Relaxed structures: Sr2AlGeAs

Films of Sr2AlGeAs were cut with (010) or (100) faces. Each has the bulk's composition, and bare surfaces. Indices refer to the conventional cell of the ordered crystal (P21/m). The in-plane lattice was held at the bulk's, and all atoms relaxed.

The (010) surface of Sr2AlGeAs (P21/m), 12.8 Å film, relaxed in HSE06:
30
Lattice="9.475 -0.0491 0 -2.2183 7.3526 0 0 0 23.6663" pbc="T T F"
As 4.817 6.633 6.323
Sr 3.721 0.843 6.426
Sr 8.246 1.983 6.659
Ge 1.254 5.007 6.663
Al 3.794 4.504 6.778
Sr 7.426 5.761 7.991
Ge 5.326 2.791 8.253
As 1.195 1.308 8.376
Al 1.331 3.725 8.736
Sr 3.438 6.595 9.145
Al 5.648 3.875 10.472
Sr 3.176 1.65 10.68
As 5.997 6.217 10.667
Sr 8.675 1.801 10.911
Ge 1.428 4.789 11.077
Ge 5.835 2.516 12.59
Sr -1.412 5.504 12.756
As 1.267 1.088 12.999
Sr 4.087 5.655 12.986
Al 1.615 3.429 13.195
Sr 3.825 0.71 14.522
Al 5.932 3.58 14.93
As 6.068 5.997 15.29
Ge 1.937 4.514 15.413
Sr -0.163 1.543 15.675
Al 3.47 2.801 16.889
Ge 6.009 2.298 17.003
Sr -0.983 5.321 17.007
Sr 3.542 6.462 17.24
As 2.447 0.672 17.343

The (010) surface of Sr2AlGeAs (P21/m), 12.8 Å film, relaxed in PBEsol:
30
Lattice="9.2104 -0.0014 0 -2.1196 7.2779 0 0 0 23.6663" pbc="T T F"
Sr 3.721 0.805 6.438
As 4.77 6.562 6.377
Ge 1.262 4.896 6.624
Sr 8.113 1.97 6.666
Al 3.792 4.391 6.807
Sr 7.357 5.662 8.068
Ge 5.287 2.716 8.324
As 1.261 1.209 8.388
Al 1.397 3.634 8.71
Sr 3.388 6.494 9.136
Al 5.492 3.884 10.52
Sr 3.149 1.587 10.712
As 5.909 6.216 10.695
Sr 8.411 1.87 10.837
Ge 1.415 4.736 11.021
Ge 5.682 2.542 12.646
Sr -1.314 5.408 12.829
As 1.188 1.062 12.971
Sr 3.948 5.691 12.954
Al 1.605 3.394 13.147
Sr 3.709 0.784 14.53
Al 5.7 3.644 14.956
Ge 1.81 4.562 15.343
As 5.836 6.068 15.279
Sr -0.26 1.616 15.598
Al 3.305 2.887 16.86
Ge 5.835 2.382 17.043
Sr -1.016 5.308 17
Sr 3.376 6.473 17.229
As 2.327 0.716 17.289

The (010) surface of Sr2AlGeAs (P21/m), 12.8 Å film, relaxed in r2SCAN:
30
Lattice="9.4957 -0.0619 0 -2.2331 7.3414 0 0 0 23.6663" pbc="T T F"
As 4.862 6.593 6.332
Sr 3.695 0.871 6.436
Sr 8.253 1.971 6.66
Ge 1.288 5.022 6.695
Al 3.827 4.476 6.78
Sr 7.455 5.735 8.007
Ge 5.357 2.753 8.266
As 1.182 1.313 8.386
Al 1.293 3.73 8.752
Sr 3.434 6.584 9.135
Al 5.693 3.839 10.473
Sr 3.184 1.652 10.681
As 5.991 6.184 10.666
Sr 8.688 1.776 10.919
Ge 1.411 4.794 11.076
Ge 5.858 2.487 12.59
Sr -1.418 5.505 12.747
As 1.278 1.097 13
Sr 4.085 5.629 12.985
Al 1.576 3.442 13.193
Sr 3.835 0.696 14.531
Al 5.976 3.551 14.915
As 6.087 5.968 15.28
Ge 1.912 4.528 15.401
Sr -0.186 1.546 15.659
Al 3.442 2.805 16.886
Ge 5.981 2.259 16.972
Sr -0.984 5.31 17.007
Sr 3.574 6.41 17.23
As 2.407 0.688 17.334

The (100) surface of Sr2AlGeAs (P21/m), 14.6 Å film, relaxed in HSE06:
20
Lattice="9.4751 0.0018 0 -0.0008 4.2838 0 0 0 25.1262" pbc="T T F"
As 8.188 1.073 6.252
Sr 6.043 3.215 6.745
Sr 0.843 3.214 6.813
Ge 3.449 1.072 7.612
Al 8.091 1.073 8.656
Al 3.521 3.214 8.967
Ge 8.088 3.215 10.031
Sr 1.303 1.072 10.844
Sr 5.655 1.073 11.086
As 3.505 3.214 11.329
As 0.853 1.072 13.797
Sr 8.178 3.215 14.04
Sr 3.055 3.214 14.282
Ge 5.745 1.073 15.095
Al 0.837 1.072 16.159
Al 5.742 3.214 16.47
Ge 0.909 3.214 17.515
Sr 3.515 1.072 18.314
Sr 7.791 1.073 18.382
As 5.645 3.214 18.875

The (100) surface of Sr2AlGeAs (P21/m), 14.6 Å film, relaxed in PBEsol:
20
Lattice="9.2104 0.0017 0 -0.0008 4.2667 0 0 0 25.1262" pbc="T T F"
As 8.007 1.069 6.198
Sr 5.891 3.202 6.741
Sr 0.881 3.201 6.85
Ge 3.415 1.068 7.671
Al 7.893 1.069 8.598
Al 3.482 3.201 9.025
Ge 7.894 3.202 9.975
Sr 1.264 1.067 10.824
Sr 5.551 1.068 11.038
As 3.435 3.201 11.387
As 0.801 1.068 13.739
Sr 7.895 3.202 14.088
Sr 2.972 3.201 14.302
Ge 5.553 1.068 15.151
Al 0.754 1.067 16.101
Al 5.554 3.202 16.528
Ge 0.822 3.201 17.455
Sr 3.355 1.068 18.276
Sr 7.556 1.069 18.385
As 5.439 3.202 18.929

The (100) surface of Sr2AlGeAs (P21/m), 14.6 Å film, relaxed in r2SCAN:
20
Lattice="9.4957 0.0018 0 -0.0008 4.2831 0 0 0 25.1262" pbc="T T F"
As 8.199 1.073 6.288
Sr 0.843 3.213 6.821
Sr 6.048 3.214 6.768
Ge 3.443 1.072 7.62
Al 8.108 1.073 8.69
Al 3.515 3.214 8.966
Ge 8.105 3.214 10.061
Sr 1.303 1.072 10.85
Sr 5.664 1.072 11.106
As 3.51 3.214 11.326
As 0.858 1.072 13.8
Sr 8.199 3.214 14.02
Sr 3.065 3.214 14.277
Ge 5.758 1.072 15.065
Al 0.852 1.072 16.16
Al 5.755 3.214 16.436
Ge 0.925 3.213 17.507
Sr 3.525 1.072 18.305
Sr 7.815 1.073 18.358
As 5.664 3.214 18.838
